Relaxed structures: Sn2HfTiO6

In Sn2HfTiO6, every Sn atom was replaced by Mg or Ge. Each began in the structure of Sn2HfTiO6, and the atoms and the lattice relaxed within its symmetry.

Sn2HfTiO6 (Fm-3m), unstable to distortion according to a learned potential, relaxed in TPSS (VASP):
{"group": "Fm-3m", "cell": {"a": 8.041}, "sites": [["Hf", "4a", 0, 0, 0], ["O", "24e", 0, 0, 0.2564], ["Sn", "8c", 0.25, 0.25, 0.25], ["Ti", "4b", 0, 0, 0.5]]}

Mg2HfTiO6 (Fm-3m), unstable to distortion according to a learned potential, relaxed in TPSS (VASP):
{"group": "Fm-3m", "cell": {"a": 7.889}, "sites": [["Hf", "4a", 0, 0, 0], ["Mg", "8c", 0.25, 0.25, 0.25], ["O", "24e", 0, 0, 0.2563], ["Ti", "4b", 0, 0, 0.5]]}

Ge2HfTiO6 (Fm-3m), unstable to distortion according to a learned potential, relaxed in TPSS (VASP):
{"group": "Fm-3m", "cell": {"a": 7.938}, "sites": [["Ge", "8c", 0.25, 0.25, 0.25], ["Hf", "4a", 0, 0, 0], ["O", "24e", 0, 0, 0.2565], ["Ti", "4b", 0, 0, 0.5]]}

Ge2HfTiO6 (Fm-3m), held on the lattice of Sn2HfTiO6, relaxed in r2SCAN (VASP):
{"group": "Fm-3m", "cell": {"a": 8.02}, "sites": [["Ge", "8c", 0.25, 0.25, 0.25], ["Hf", "4a", 0, 0, 0], ["O", "24e", 0, 0, 0.2563], ["Ti", "4b", 0, 0, 0.5]]}

Ge2HfTiO6 (Fm-3m), held on the lattice of Sn2HfTiO6, relaxed in LDA (VASP):
{"group": "Fm-3m", "cell": {"a": 7.93}, "sites": [["Ge", "8c", 0.25, 0.25, 0.25], ["Hf", "4a", 0, 0, 0], ["O", "24e", 0, 0, 0.2567], ["Ti", "4b", 0, 0, 0.5]]}

Ge2HfTiO6 (Fm-3m), held on the lattice of Sn2HfTiO6, relaxed in TPSS (VASP):
{"group": "Fm-3m", "cell": {"a": 8.041}, "sites": [["Ge", "8c", 0.25, 0.25, 0.25], ["Hf", "4a", 0, 0, 0], ["O", "24e", 0, 0, 0.2563], ["Ti", "4b", 0, 0, 0.5]]}
